CsTlPtCl3Br3 (R3m)

CsTlPtCl3Br3 was derived from Rb2PtCl3Br3 (R3m; itself made from Rb2PtCl6 by substitution) by replacing 50% of the Rb by Cs in an ordered pattern, then replacing Rb by Tl.

How was it computed?
Our DFT code relaxed the cell in PBE, with our DFT code's soft PAW datasets, plane waves to 420 eV, Gaussian smearing of 0.02 eV. That geometry also served for the hybrid HSE06@PBE (GPAW).

Computing times, on virtual CPUs of a shared Intel Xeon (Granite Rapids) server
Method | k-points | One run
PBE (our DFT code) | 4×4×4 | 60 s on 1 CPU
r2SCAN (our DFT code) | 4×4×4 | 35 s on 1 CPU
HSE06@PBE (GPAW) | 3×3×3 | not given
One run is the wall time to compute the 9-atom cell from scratch, at fixed geometry with those k-points, plus any analysis of its bands, orbitals and charges, which differs between methods.

The HSE06@PBE k-mesh misses a band edge, which was reached by a step of 0.20 eV along the PBE bands. Spin-orbit coupling is left out of the properties listed below, though the crystal holds Pt and Tl. The formation energy's elemental references include the Br2 molecule.

What does the calculation predict?
Band gap (eV): PBE gives 1.61, HSE06@PBE gives 2.72
Formation energy (eV/atom): PBE gives −0.994
Volume per atom (Å³): PBE gives 33.50

In PBE the gap is nearly direct; the valence edge is mainly Br p; the conduction edge is mainly Pt d and Cl p. Local-orbital LDA in the program SIESTA disagrees on the volume per atom, giving 27.05 Å³. PBEsol in the program GPAW disagrees on the volume per atom, giving 29.42 Å³.

What is known of its stability?
At 0 K, PBE finds almost no stiffness against one strain, though local-orbital LDA in the program SIESTA finds no imaginary vibration at the zone centre.

Where are the atoms?
data_CsTlPtCl3Br3
_symmetry_space_group_name_H-M 'R3m'
_symmetry_Int_Tables_number 160
_cell_length_a 7.501
_cell_length_b 7.501
_cell_length_c 18.559
_cell_angle_alpha 90
_cell_angle_beta 90
_cell_angle_gamma 120
loop_
_atom_site_label
_atom_site_fract_x
_atom_site_fract_y
_atom_site_fract_z
Cl1 0.1475 0.2951 0.0792
Br1 0.5109 0.0218 0.2597
Cs1 0 0 0.7527
Tl1 0 0 0.2262
Pt1 0 0 0.0044